Relaxed structures: KBiHf2O6

In KBiHf2O6, every Hf atom was replaced by Ti or Sn. Each began in the structure of KBiHf2O6, and the atoms and the lattice relaxed within its symmetry.

KBiHf2O6 (P4/mmm), unstable to distortion according to a learned potential, relaxed in PBEsol (GPAW):
{"group": "P4/mmm", "cell": {"a": 4.092, "c": 8.215}, "sites": [["Bi", "1b", 0, 0, 0.5], ["Hf", "2h", 0.5, 0.5, 0.2494], ["K", "1a", 0, 0, 0], ["O", "1c", 0.5, 0.5, 0], ["O", "1d", 0.5, 0.5, 0.5], ["O", "4i", 0, 0.5, 0.2819]]}

KBiTi2O6 (P4/mmm), held on the lattice of KBiHf2O6, relaxed in PBEsol (GPAW):
{"group": "P4/mmm", "cell": {"a": 4.092, "c": 8.215}, "sites": [["Bi", "1b", 0, 0, 0.5], ["K", "1a", 0, 0, 0], ["O", "1c", 0.5, 0.5, 0], ["O", "1d", 0.5, 0.5, 0.5], ["O", "4i", 0, 0.5, 0.2771], ["Ti", "2h", 0.5, 0.5, 0.251]]}
